Crystal record: Al5P2AsSb2 (Cc)

Al5P2AsSb2 was derived from Al5P2AsSb2 (Imm2; itself made from AlSb by substitution) by rearranging the P and Sb atoms into a pattern of space group Cc.

How was it computed?
VASP relaxed the cell in HSE06, with PBE PAW potentials (Al, P, As, Sb_GW), a 370 eV cutoff, Gaussian smearing of 0.02 eV, 25% exact exchange screened at 0.2 1/Å, and energies, forces and stresses corrected to twice the k-points along each axis by r2SCAN's change. A copy was also relaxed with r2SCAN (VASP).

Computing times, on virtual CPUs of a shared Intel Xeon server
Method | k-points | One run
HSE06 (VASP) | 2×2×2 | 5 min on 6 CPUs
r2SCAN (VASP) | 3×3×3 | 5.2 min on 2 CPUs
One run is the wall time to compute the 20-atom cell from scratch, at fixed geometry with those k-points, plus any analysis of its bands, orbitals and charges, which differs between methods. Semilocal runs correct the energies, forces and stresses of HSE06 (VASP) for a coarse k-mesh, and a single run's time leaves them out.

Spin-orbit coupling is left out of the properties listed below, though the crystal holds Sb. The formation energy's elemental references include orthorhombic P. The HSE06 k-mesh is coarse, which can put its gap about 0.05 eV off.

Where are the atoms?
data_Al5P2AsSb2
_symmetry_space_group_name_H-M 'Cc'
_symmetry_Int_Tables_number 9
_cell_length_a 7.085
_cell_length_b 20.434
_cell_length_c 7.064
_cell_angle_alpha 90
_cell_angle_beta 109.31
_cell_angle_gamma 90
loop_
_atom_site_label
_atom_site_fract_x
_atom_site_fract_y
_atom_site_fract_z
Al1 0.229 0.3557 0.4871
Al2 0.2715 0.1602 0.5162
Al3 0.2256 0.5489 0.4904
Al4 0.2725 0.0509 0.0117
Al5 0.2553 0.7382 0.4972
P1 0.1256 0.5483 0.1254
Sb1 0.1225 0.0539 0.6223
As1 0.1241 0.7436 0.1253
P2 0.1252 0.3541 0.1251
Sb2 0.1237 0.156 0.1243

What does the calculation predict?
Band gap (eV): HSE06 gives 1.55, r2SCAN gives 1.24
Formation energy (eV/atom): HSE06 gives −0.488, r2SCAN gives −0.480
Volume per atom (Å³): HSE06 gives 24.13, r2SCAN gives 24.22

In HSE06 the gap is indirect; the valence edge is mainly Sb p. PBEsol in the program VASP disagrees on the formation energy, giving −0.321 eV/atom. The machine-learned potential PET-OMAD-S disagrees on the formation energy, giving −0.328 eV/atom.

What is known of its stability?
At 0 K, the machine-learned potential PET-OMAD-S finds no imaginary vibration in a supercell of 80 atoms. In HSE06 another ordering, of space group Cm, lies 6 meV/atom lower.